Relaxed structures: SiC

Films of SiC with (10-10) faces were cut to different thicknesses. Hydrogen caps every broken bond. The in-plane lattice was held at the bulk's, and all atoms relaxed.

The (10-10) surface of SiC (P63mc), 5.3 Å film, hydrogen-capped, relaxed in PBEsol (VASP):
24
Lattice="3.0797 0 0 0 10.0813 0 0 0 20.2157" pbc="T T F"
H 0 9.965 6.486
H 0 7.198 6.861
H 1.54 2.349 7.372
H 1.54 4.687 7.754
C 0 7.57 7.904
Si 0 9.456 7.903
C 1.54 0.003 8.783
Si 1.54 1.878 8.805
C 1.54 5.054 8.802
Si 1.54 6.931 8.763
C 0 2.515 9.672
Si 0 4.405 9.654
C 1.54 7.556 10.544
Si 1.54 9.446 10.561
C 0 0.013 11.414
C 0 5.044 11.432
Si 0 6.918 11.411
Si 0 1.891 11.453
C 1.54 2.529 12.312
Si 1.54 4.415 12.313
H 0 9.728 12.461
H 0 7.389 12.844
H 1.54 2.157 13.355
H 1.54 4.924 13.73

The (10-10) surface of SiC (P63mc), 8.0 Å film, hydrogen-capped, relaxed in PBEsol (VASP):
32
Lattice="3.0797 0 0 0 10.0813 0 0 0 22.8828" pbc="T T F"
H 0 9.962 6.484
H 0 7.195 6.864
H 1.54 2.35 7.366
H 1.54 4.69 7.758
C 0 7.569 7.907
Si 0 9.454 7.902
C 1.54 0.005 8.78
Si 1.54 1.88 8.799
C 1.54 5.055 8.806
Si 1.54 6.932 8.768
C 0 2.516 9.666
Si 0 4.408 9.659
C 1.54 7.559 10.547
Si 1.54 9.454 10.558
C 0 0.003 11.446
Si 0 1.893 11.448
C 0 5.044 11.437
Si 0 6.933 11.435
C 1.54 2.519 12.336
Si 1.54 4.413 12.325
C 0 7.557 13.216
Si 0 9.448 13.224
C 1.54 0.014 14.076
Si 1.54 1.891 14.115
C 1.54 5.046 14.103
Si 1.54 6.921 14.083
C 0 2.528 14.976
Si 0 4.413 14.981
H 1.54 9.73 15.125
H 1.54 7.391 15.516
H 0 2.154 16.018
H 0 4.921 16.399

The (10-10) surface of SiC (P63mc), 10.7 Å film, hydrogen-capped, relaxed in PBEsol (VASP):
40
Lattice="3.0797 0 0 0 10.0813 0 0 0 25.5499" pbc="T T F"
H 0 9.962 6.484
H 0 7.194 6.865
H 1.54 2.349 7.364
H 1.54 4.689 7.76
C 0 7.569 7.907
Si 0 9.453 7.902
C 1.54 0.005 8.779
Si 1.54 1.881 8.798
C 1.54 5.055 8.808
Si 1.54 6.932 8.768
C 0 2.517 9.664
Si 0 4.409 9.661
C 1.54 7.559 10.548
Si 1.54 9.453 10.558
C 0 0.005 11.444
Si 0 1.894 11.445
C 0 5.044 11.439
Si 0 6.934 11.437
C 1.54 2.518 12.333
Si 1.54 4.415 12.328
C 0 7.559 13.217
Si 0 9.455 13.222
C 1.54 0.003 14.111
Si 1.54 1.893 14.113
C 1.54 5.045 14.106
Si 1.54 6.934 14.105
C 0 2.518 15.002
Si 0 4.412 14.992
C 1.54 7.557 15.885
Si 1.54 9.449 15.889
C 0 0.015 16.742
Si 0 1.892 16.781
C 0 5.046 16.77
Si 0 6.921 16.752
C 1.54 2.528 17.643
Si 1.54 4.413 17.648
H 0 9.73 17.79
H 0 7.39 18.185
H 1.54 2.154 18.685
H 1.54 4.922 19.066
